Relaxed structures: SiZr2GeO8

Hydrostatic pressure was applied to SiZr2GeO8. The atoms and the lattice relaxed at each pressure.

SiZr2GeO8 (Pmm2), unstable to distortion according to a learned potential, relaxed in PBE+D3(BJ) (VASP):
{"group": "Pmm2", "cell": {"a": 3.197, "b": 3.59, "c": 11.108}, "sites": [["Ge", "1d", 0.5, 0.5, 0.2382], ["O", "1b", 0, 0.5, 0.0908], ["O", "1b", 0, 0.5, 0.3215], ["O", "1b", 0, 0.5, 0.5713], ["O", "1b", 0, 0.5, 0.8403], ["O", "1c", 0.5, 0, 0.1715], ["O", "1c", 0.5, 0, 0.4427], ["O", "1c", 0.5, 0, 0.6574], ["O", "1c", 0.5, 0, 0.9064], ["Si", "1a", 0, 0, 0.5136], ["Zr", "1a", 0, 0, 0.0077], ["Zr", "1d", 0.5, 0.5, 0.7387]]}

SiZr2GeO8 (Pmm2), at 0.5 GPa, relaxed in PBE+D3(BJ) (VASP):
{"group": "Pmm2", "cell": {"a": 3.204, "b": 3.577, "c": 11.05}, "sites": [["Ge", "1d", 0.5, 0.5, 0.2394], ["O", "1b", 0, 0.5, 0.0913], ["O", "1b", 0, 0.5, 0.3228], ["O", "1b", 0, 0.5, 0.5709], ["O", "1b", 0, 0.5, 0.8411], ["O", "1c", 0.5, 0, 0.1719], ["O", "1c", 0.5, 0, 0.4413], ["O", "1c", 0.5, 0, 0.6569], ["O", "1c", 0.5, 0, 0.9056], ["Si", "1a", 0, 0, 0.5123], ["Zr", "1a", 0, 0, 0.0072], ["Zr", "1d", 0.5, 0.5, 0.7392]]}

SiZr2GeO8 (Pmm2), at 1 GPa, relaxed in PBE+D3(BJ) (VASP):
{"group": "Pmm2", "cell": {"a": 3.213, "b": 3.564, "c": 10.991}, "sites": [["Ge", "1d", 0.5, 0.5, 0.2408], ["O", "1b", 0, 0.5, 0.0919], ["O", "1b", 0, 0.5, 0.3243], ["O", "1b", 0, 0.5, 0.5704], ["O", "1b", 0, 0.5, 0.8418], ["O", "1c", 0.5, 0, 0.1724], ["O", "1c", 0.5, 0, 0.4397], ["O", "1c", 0.5, 0, 0.6563], ["O", "1c", 0.5, 0, 0.9049], ["Si", "1a", 0, 0, 0.5109], ["Zr", "1a", 0, 0, 0.0067], ["Zr", "1d", 0.5, 0.5, 0.7397]]}

SiZr2GeO8 (Pmm2), at 2 GPa, relaxed in PBE+D3(BJ) (VASP):
{"group": "Pmm2", "cell": {"a": 3.221, "b": 3.545, "c": 10.919}, "sites": [["Ge", "1d", 0.5, 0.5, 0.2425], ["O", "1b", 0, 0.5, 0.0928], ["O", "1b", 0, 0.5, 0.3259], ["O", "1b", 0, 0.5, 0.57], ["O", "1b", 0, 0.5, 0.8427], ["O", "1c", 0.5, 0, 0.1729], ["O", "1c", 0.5, 0, 0.4378], ["O", "1c", 0.5, 0, 0.6554], ["O", "1c", 0.5, 0, 0.9041], ["Si", "1a", 0, 0, 0.5093], ["Zr", "1a", 0, 0, 0.0062], ["Zr", "1d", 0.5, 0.5, 0.7403]]}
